Relaxed structures: In3NPAs

In In3NPAs, every In atom was replaced by Al or Ga. Each began in the structure of In3NPAs, and the atoms and the lattice relaxed within its symmetry.

Al3NPAs (P3m1), relaxed in r2SCAN (VASP):
{"group": "P3m1", "cell": {"a": 3.661, "c": 9.084}, "sites": [["Al", "1a", 0, 0, 0.3684], ["Al", "1b", "1/3", "2/3", 0.0087], ["Al", "1c", "2/3", "1/3", 0.6317], ["As", "1c", "2/3", "1/3", 0.8978], ["N", "1a", 0, 0, 0.5763], ["P", "1b", "1/3", "2/3", 0.2671]]}

Ga3NPAs (P3m1), relaxed in r2SCAN (VASP):
{"group": "P3m1", "cell": {"a": 3.7, "c": 9.107}, "sites": [["As", "1c", "2/3", "1/3", 0.9021], ["Ga", "1a", 0, 0, 0.3617], ["Ga", "1b", "1/3", "2/3", 0.0098], ["Ga", "1c", "2/3", "1/3", 0.6342], ["N", "1a", 0, 0, 0.5767], ["P", "1b", "1/3", "2/3", 0.2656]]}

Ga3NPAs (P3m1), relaxed in LDA (CP2K):
{"group": "P3m1", "cell": {"a": 3.662, "c": 9.069}, "sites": [["As", "1c", "2/3", "1/3", 0.901], ["Ga", "1a", 0, 0, 0.3625], ["Ga", "1b", "1/3", "2/3", 0.011], ["Ga", "1c", "2/3", "1/3", 0.6328], ["N", "1a", 0, 0, 0.5771], ["P", "1b", "1/3", "2/3", 0.2655]]}
